Relaxed structures: Sn3Ge2

A uniaxial stress strained Sn3Ge2 along [110]. Positive strain is tensile. The atoms and the rest of the lattice relaxed, so that the only stress is the imposed one.

Sn3Ge2 (P4/mbm), relaxed in r2SCAN (VASP):
{"group": "P4/mbm", "cell": {"a": 7.977, "c": 3.769}, "sites": [["Ge", "4g", 0.1458, 0.3542, 0], ["Sn", "2a", 0, 0, 0], ["Sn", "4h", 0.1462, 0.6462, 0.5]]}

Sn3Ge2 (P4/mbm), relaxed in revTPSS (VASP):
{"group": "P4/mbm", "cell": {"a": 7.94, "c": 3.67}, "sites": [["Ge", "4g", 0.139, 0.361, 0], ["Sn", "2a", 0, 0, 0], ["Sn", "4h", 0.1559, 0.6559, 0.5]]}

Sn3Ge2 (P4/mbm), relaxed in LDA (CP2K):
{"group": "P4/mbm", "cell": {"a": 7.906, "c": 3.668}, "sites": [["Ge", "4g", 0.1433, 0.3567, 0], ["Sn", "2a", 0, 0, 0], ["Sn", "4h", 0.152, 0.652, 0.5]]}

Sn3Ge2 (P4/mbm), -0.5% uniaxial strain along [110], relaxed in r2SCAN (VASP) (doubtful):
{"group": "Cmmm", "cell": {"a": 11.224, "b": 11.331, "c": 3.773}, "sites": [["Ge", "4g", 0.1441, 0, 0], ["Ge", "4i", 0, 0.3548, 0], ["Sn", "4e", 0.25, 0.25, 0], ["Sn", "4h", 0.1462, 0.5, 0.5], ["Sn", "4j", 0, 0.1471, 0.5]]}

Sn3Ge2 (P4/mbm), -0.5% uniaxial strain along [110], relaxed in PBE (GPAW):
{"group": "Cmmm", "cell": {"a": 11.369, "b": 11.487, "c": 3.75}, "sites": [["Ge", "4g", 0.1401, 0, 0], ["Ge", "4i", 0, 0.3591, 0], ["Sn", "4e", 0.25, 0.25, 0], ["Sn", "4h", 0.1521, 0.5, 0.5], ["Sn", "4j", 0, 0.153, 0.5]]}

Sn3Ge2 (P4/mbm), -0.5% uniaxial strain along [110], relaxed in revTPSS (VASP):
{"group": "Cmmm", "cell": {"a": 11.17, "b": 11.262, "c": 3.673}, "sites": [["Ge", "4g", 0.1386, 0, 0], ["Ge", "4i", 0, 0.3611, 0], ["Sn", "4e", 0.25, 0.25, 0], ["Sn", "4h", 0.156, 0.5, 0.5], ["Sn", "4j", 0, 0.1563, 0.5]]}

Sn3Ge2 (P4/mbm), -0.5% uniaxial strain along [110], relaxed in LDA (CP2K):
{"group": "Cmmm", "cell": {"a": 11.125, "b": 11.21, "c": 3.672}, "sites": [["Ge", "4g", 0.143, 0, 0], ["Ge", "4i", 0, 0.357, 0], ["Sn", "4e", 0.25, 0.25, 0], ["Sn", "4h", 0.1522, 0.5, 0.5], ["Sn", "4j", 0, 0.1523, 0.5]]}

Sn3Ge2 (P4/mbm), +0.5% uniaxial strain along [110], relaxed in r2SCAN (VASP) (doubtful):
{"group": "Cmmm", "cell": {"a": 11.225, "b": 11.337, "c": 3.772}, "sites": [["Ge", "4g", 0.144, 0.5, 0], ["Ge", "4i", 0, 0.1452, 0], ["Sn", "4e", 0.25, 0.25, 0], ["Sn", "4h", 0.1462, 0, 0.5], ["Sn", "4j", 0, 0.3529, 0.5]]}

Sn3Ge2 (P4/mbm), +0.5% uniaxial strain along [110], relaxed in PBE (GPAW):
{"group": "Cmmm", "cell": {"a": 11.362, "b": 11.483, "c": 3.753}, "sites": [["Ge", "4g", 0.1399, 0.5, 0], ["Ge", "4i", 0, 0.1408, 0], ["Sn", "4e", 0.25, 0.25, 0], ["Sn", "4h", 0.1522, 0, 0.5], ["Sn", "4j", 0, 0.3469, 0.5]]}

Sn3Ge2 (P4/mbm), +0.5% uniaxial strain along [110], relaxed in revTPSS (VASP):
{"group": "Cmmm", "cell": {"a": 11.194, "b": 11.283, "c": 3.669}, "sites": [["Ge", "4g", 0.1388, 0.5, 0], ["Ge", "4i", 0, 0.1391, 0], ["Sn", "4e", 0.25, 0.25, 0], ["Sn", "4h", 0.1557, 0, 0.5], ["Sn", "4j", 0, 0.344, 0.5]]}

Sn3Ge2 (P4/mbm), +0.5% uniaxial strain along [110], relaxed in LDA (CP2K):
{"group": "Cmmm", "cell": {"a": 11.15, "b": 11.236, "c": 3.665}, "sites": [["Ge", "4g", 0.1431, 0.5, 0], ["Ge", "4i", 0, 0.1433, 0], ["Sn", "4e", 0.25, 0.25, 0], ["Sn", "4h", 0.1519, 0, 0.5], ["Sn", "4j", 0, 0.348, 0.5]]}

Sn3Ge2 (P4/mbm), +1% uniaxial strain along [110], relaxed in r2SCAN (VASP) (doubtful):
{"group": "Cmmm", "cell": {"a": 11.186, "b": 11.393, "c": 3.772}, "sites": [["Ge", "4g", 0.1431, 0.5, 0], ["Ge", "4i", 0, 0.1447, 0], ["Sn", "4e", 0.25, 0.25, 0], ["Sn", "4h", 0.1463, 0, 0.5], ["Sn", "4j", 0, 0.3523, 0.5]]}

Sn3Ge2 (P4/mbm), +1% uniaxial strain along [110], relaxed in PBE (GPAW):
{"group": "Cmmm", "cell": {"a": 11.319, "b": 11.54, "c": 3.751}, "sites": [["Ge", "4g", 0.1391, 0.5, 0], ["Ge", "4i", 0, 0.1404, 0], ["Sn", "4e", 0.25, 0.25, 0], ["Sn", "4h", 0.1523, 0, 0.5], ["Sn", "4j", 0, 0.3463, 0.5]]}

Sn3Ge2 (P4/mbm), +1% uniaxial strain along [110], relaxed in revTPSS (VASP):
{"group": "Cmmm", "cell": {"a": 11.161, "b": 11.339, "c": 3.668}, "sites": [["Ge", "4g", 0.1383, 0.5, 0], ["Ge", "4i", 0, 0.139, 0], ["Sn", "4e", 0.25, 0.25, 0], ["Sn", "4h", 0.1556, 0, 0.5], ["Sn", "4j", 0, 0.3438, 0.5]]}

Sn3Ge2 (P4/mbm), +1% uniaxial strain along [110], relaxed in LDA (CP2K):
{"group": "Cmmm", "cell": {"a": 11.11, "b": 11.292, "c": 3.665}, "sites": [["Ge", "4g", 0.1427, 0.5, 0], ["Ge", "4i", 0, 0.143, 0], ["Sn", "4e", 0.25, 0.25, 0], ["Sn", "4h", 0.1519, 0, 0.5], ["Sn", "4j", 0, 0.3477, 0.5]]}

Sn3Ge2 (P4/mbm), +1% uniaxial strain along [110], other dimensions held, relaxed in r2SCAN (VASP) (doubtful):
{"group": "Cmmm", "cell": {"a": 11.28, "b": 11.393, "c": 3.769}, "sites": [["Ge", "4g", 0.144, 0.5, 0], ["Ge", "4i", 0, 0.1453, 0], ["Sn", "4e", 0.25, 0.25, 0], ["Sn", "4h", 0.1454, 0, 0.5], ["Sn", "4j", 0, 0.3535, 0.5]]}

Sn3Ge2 (P4/mbm), +1% uniaxial strain along [110], other dimensions held, relaxed in PBE (GPAW):
{"group": "Cmmm", "cell": {"a": 11.426, "b": 11.54, "c": 3.75}, "sites": [["Ge", "4g", 0.1404, 0.5, 0], ["Ge", "4i", 0, 0.1413, 0], ["Sn", "4e", 0.25, 0.25, 0], ["Sn", "4h", 0.1514, 0, 0.5], ["Sn", "4j", 0, 0.3477, 0.5]]}

Sn3Ge2 (P4/mbm), +1% uniaxial strain along [110], other dimensions held, relaxed in revTPSS (VASP):
{"group": "Cmmm", "cell": {"a": 11.227, "b": 11.339, "c": 3.671}, "sites": [["Ge", "4g", 0.1388, 0.5, 0], ["Ge", "4i", 0, 0.1392, 0], ["Sn", "4e", 0.25, 0.25, 0], ["Sn", "4h", 0.1552, 0, 0.5], ["Sn", "4j", 0, 0.3444, 0.5]]}

Sn3Ge2 (P4/mbm), +1% uniaxial strain along [110], other dimensions held, relaxed in LDA (CP2K):
{"group": "Cmmm", "cell": {"a": 11.181, "b": 11.292, "c": 3.668}, "sites": [["Ge", "4g", 0.1433, 0.5, 0], ["Ge", "4i", 0, 0.1434, 0], ["Sn", "4e", 0.25, 0.25, 0], ["Sn", "4h", 0.1514, 0, 0.5], ["Sn", "4j", 0, 0.3484, 0.5]]}
